Relaxed structures: InGaNAs

In InGaNAs, every Ga atom was replaced by B or Al. Each began in the structure of InGaNAs, and the atoms and the lattice relaxed within its symmetry.

InAlNAs (R3m), unstable to distortion according to a learned potential, relaxed in PBE (VASP):
{"group": "R3m", "cell": {"a": 3.082, "c": 26.179}, "sites": [["Al", "3a", 0, 0, 0.5129], ["As", "3a", 0, 0, 0.414], ["In", "3a", 0, 0, 0.9558], ["N", "3a", 0, 0, 0.8673]]}

InAlNAs (R3m), held on the lattice of InGaNAs, relaxed in PBE (VASP):
{"group": "R3m", "cell": {"a": 3.716, "c": 19.853}, "sites": [["Al", "3a", 0, 0, 0.514], ["As", "3a", 0, 0, 0.3863], ["In", "3a", 0, 0, 0.9812], ["N", "3a", 0, 0, 0.8686]]}
